Monoclinic KNa2PO3S from first principles

The starting structure is a calculated one from the Open Quantum Materials Database.

Method
We optimised the atoms and lattice with plane-wave r2SCAN in our DFT code, keeping the symmetry. We then ran the hybrid HSE06 (our DFT code) on the result. For comparison we relaxed it with PBEsol (our DFT code).

Computing times, on virtual CPUs of a shared Intel Xeon server
Method | k-points | One run
r2SCAN (our DFT code) | 6×6×6 | 3.7 min on 1 CPU
PBEsol (our DFT code) | 6×6×6 | 2.8 min on 1 CPU
r2SCAN+D3(BJ) (our DFT code) | 6×6×6 | 2.7 min on 1 CPU
MGGAC (VASP) | 6×6×6 | not given
HSE06 (our DFT code) | 3×3×4 | 2.2 min on 1 CPU
DD-RSH-CAM (VASP) | 3×3×4 | not given
HSE06+BSE (VASP) | 5×5×6 | not given
One run is the wall time to compute the 8-atom cell from scratch, at fixed geometry with those k-points, plus any analysis of its bands, orbitals and charges, which differs between methods. One run of DD-RSH-CAM (VASP) leaves out the run for its permittivity. The time of a method with +BSE in its name includes its semilocal bands and screening, but not the run whose gap it borrows.

The formation energy's elemental references include orthorhombic P and the S8 molecule.

Structure
The crystal is monoclinic (Cm). Its primitive cell in JSON:
{"lattice_angstrom": [[-0.1899, 5.5039, -0.0001], [5.5071, 0.0265, -0.0001], [-2.3312, -2.4246, -4.3281]], "species": ["O", "O", "O", "Na", "Na", "P", "S", "K"], "fractional": [[0.3863, 0.3863, 0.6003], [0.1376, 0.4591, 0.9136], [0.4591, 0.1376, 0.9136], [0.7221, 0.2911, 0.4579], [0.2911, 0.7221, 0.4579], [0.401, 0.401, 0.8924], [0.7317, 0.7317, 0.2912], [0.0079, 0.0079, 0.0014]]}

Properties
Property | Method and value
Band gap (eV) | r2SCAN gives 4.68, HSE06 gives 5.41, PBEsol gives 3.92
Formation energy (eV/atom) | r2SCAN gives −2.078, PBEsol gives −1.927
Volume per atom (Å³) | r2SCAN gives 16.40, PBEsol gives 16.43
Mean static permittivity | r2SCAN gives 6.5, PBEsol gives 7.5
Bulk modulus (GPa) | PBEsol gives 36

In r2SCAN the gap is indirect; the valence edge is mainly S p and O p. The hybrid DD-RSH-CAM in the program VASP disagrees on the band gap, giving 7.47 eV. Excitons were added by the Bethe-Salpeter equation (HSE06+BSE, in VASP), on PBEsol bands moved rigidly to the gap of HSE06. In tests, such excitons' binding energies lay up to 35% above those of published calculations. The ions are held still. In a polar crystal their screening weakens the real binding, at times severalfold if it is well under 1 eV. The equation's k-mesh and limited bands can put its refractive index 5% off, or 10% near the absorption edge. HSE06's gap is often 1 to 3 eV too narrow in a wide-gap crystal, and about 1 eV in a thin film, which puts the excitons too low by as much, and an index up to 15% too high. In HSE06+BSE, the lowest direct exciton's binding energy is 1.09 eV, the lowest bright exciton's energy is 4.65 eV and the mean refractive index at 589 nm is 1.81. The binding energy counts from the smallest direct gap, and that exciton is dark or weak.

Stability
At 0 K, r2SCAN finds no imaginary vibration at the zone centre.